Relaxed structures: Y3BiO6

In Y3BiO6, one Y atom in 12 was replaced by In or La. All runs used one cell of 40 atoms, in which the atoms and the lattice relaxed.

In substituting for Y in Y3BiO6 (R-3), 1 in 12, relaxed in HSE06:
40
Lattice="4.8291 2.7861 -7.6206 -4.8071 2.7793 -7.6091 -0.0051 5.5694 7.6163" pbc="T T T"
O 2.051 5.342 -10.607
Bi 0.029 5.551 -9.552
O 0.84 3.751 -8.417
O -2.091 5.73 -8.394
O 1.238 7.211 -8.393
Bi -4.771 2.838 -7.594
Y 0.877 3.356 -6.215
Y -2.376 5.89 -6.194
Y 1.482 7.44 -6.203
O 3.135 3.016 -6.132
O 0.664 9.566 -6.094
O -3.826 4.178 -5.819
O -0.614 7.147 -5.47
O -1.037 4.236 -5.303
O 1.714 5.304 -5.328
Y -1.442 9.231 -5.267
Y -2.458 2.457 -5.181
In 3.865 4.941 -5.229
O 2.747 8.546 -4.567
Bi 0.009 5.586 -3.787
O 3.956 4.754 -3.12
O -1.163 9.446 -3.075
Y 1.475 1.875 -2.454
Y -3.897 6.151 -2.401
Y 2.471 8.656 -2.384
O 0.646 3.991 -2.31
O -1.674 5.774 -2.194
O 1.08 6.908 -2.155
O -0.623 1.566 -1.637
O -3.116 8.116 -1.625
Y -1.449 3.644 -1.394
Y 2.382 5.235 -1.417
O 3.82 7.01 -1.437
Y -0.912 7.784 -1.401
O -1.154 3.729 0.822
O 2.021 5.352 0.762
O -0.91 7.551 0.771
Bi 0.019 5.522 1.906
O 1.203 7.229 2.967
O 0.943 3.876 3.055

In substituting for Y in Y3BiO6 (R-3), 1 in 12, relaxed in PBEsol:
40
Lattice="4.8103 2.7802 -7.6087 -4.7919 2.7812 -7.5967 -0.0101 5.5504 7.5986" pbc="T T T"
Bi 0.014 5.556 -9.531
O 0.872 3.688 -8.398
O -2.07 5.736 -8.386
O 1.211 7.236 -8.378
Y 0.896 3.351 -6.209
Y -2.364 5.887 -6.2
Y 1.467 7.434 -6.191
O 3.132 3.03 -6.065
O 0.653 9.541 -6.057
O -3.797 4.157 -5.894
O -1.039 4.225 -5.392
O -0.621 7.135 -5.411
O 1.726 5.314 -5.317
Y -2.442 2.461 -5.189
In 3.89 4.971 -5.2
Y -1.442 9.231 -5.235
O 2.739 8.537 -4.584
Bi -0.001 5.557 -3.791
O 3.938 4.671 -3.078
O -1.179 9.419 -3.052
O -2.742 2.577 -3.005
Y 1.462 1.879 -2.433
Y -3.898 6.138 -2.387
Y 2.453 8.641 -2.399
O 0.636 3.975 -2.246
O -1.682 5.778 -2.192
O 1.054 6.887 -2.215
O -0.629 1.573 -1.617
O -3.112 8.104 -1.614
O 3.771 6.985 -1.518
Y -1.455 3.65 -1.394
Y 2.362 5.225 -1.415
Y -0.907 7.763 -1.406
Bi 0.015 0.056 0.022
O -1.177 3.767 0.805
O 2.05 5.349 0.767
O -0.886 7.47 0.769
Bi -0.008 5.523 1.896
O 0.86 3.74 3.03
O 1.198 7.237 2.979

In substituting for Y in Y3BiO6 (R-3), 1 in 12, relaxed in r2SCAN:
40
Lattice="4.8367 2.7935 -7.6388 -4.8149 2.7923 -7.6255 -0.0098 5.5806 7.6302" pbc="T T T"
O 2.062 5.371 -10.641
Bi 0.022 5.575 -9.573
O 0.861 3.743 -8.434
O -2.091 5.744 -8.41
O 1.226 7.251 -8.412
Bi -4.78 2.859 -7.604
Y 0.892 3.37 -6.232
Y -2.382 5.909 -6.21
Y 1.48 7.464 -6.218
O 3.15 3.04 -6.129
O 0.663 9.591 -6.104
O -3.827 4.184 -5.851
O -0.62 7.169 -5.46
O -1.039 4.247 -5.355
O 1.733 5.329 -5.335
Y -1.445 9.269 -5.277
Y -2.457 2.469 -5.197
In 3.893 4.982 -5.23
O 2.754 8.568 -4.586
Bi 0.009 5.597 -3.8
O 3.952 4.73 -3.11
O -1.167 9.47 -3.081
Y 1.474 1.884 -2.458
Y -3.915 6.168 -2.399
Y 2.47 8.679 -2.394
O 0.644 3.998 -2.292
O -1.685 5.796 -2.205
O 1.072 6.922 -2.185
O -0.627 1.575 -1.635
O -3.126 8.141 -1.64
O 3.81 7.024 -1.461
Y -1.456 3.66 -1.4
Y 2.381 5.246 -1.418
Y -0.916 7.804 -1.412
O -1.164 3.754 0.814
O 2.037 5.368 0.769
O -0.91 7.543 0.768
Bi 0 5.543 1.902
O 0.881 3.825 3.05
O 1.202 7.26 2.975

La substituting for Y in Y3BiO6 (R-3), 1 in 12, relaxed in r2SCAN:
40
Lattice="4.8469 2.8052 -7.6624 -4.8944 2.7963 -7.6957 0.0315 5.6158 7.6843" pbc="T T T"
O -1.244 3.942 -10.716
O -0.893 7.499 -10.637
Bi -0.034 5.605 -9.555
O 0.809 3.68 -8.474
O -2.099 5.809 -8.452
O 1.21 7.348 -8.474
Bi -0.009 11.174 -7.692
Y 0.861 3.347 -6.28
Y 1.452 7.546 -6.279
O 3.085 2.938 -6.175
O -3.749 4.121 -6.169
Y -2.373 5.921 -6.244
O 0.617 9.631 -6.046
O 1.609 5.368 -5.597
O -1.072 4.233 -5.362
O -0.663 7.197 -5.398
Y -2.496 2.462 -5.253
La 3.925 5.026 -5.256
Y -1.51 9.297 -5.237
O 1.19 1.718 -4.583
O -3.928 6.525 -4.623
O 2.767 8.588 -4.599
Bi 0.019 5.606 -3.851
O -2.798 2.596 -3.052
Y 1.47 1.914 -2.387
Y -3.937 6.187 -2.429
Y 2.475 8.745 -2.391
O -1.681 5.848 -2.325
O 0.655 4.021 -2.23
O 1.063 6.967 -2.23
O 3.818 7.074 -1.577
O -3.151 8.163 -1.608
O -0.66 1.597 -1.542
Y -1.476 3.725 -1.447
Y 2.38 5.299 -1.373
Y -0.907 7.835 -1.431
O -1.207 4.055 0.731
O 2.083 5.413 0.821
O -0.869 7.486 0.788
Bi 0.013 5.628 1.941
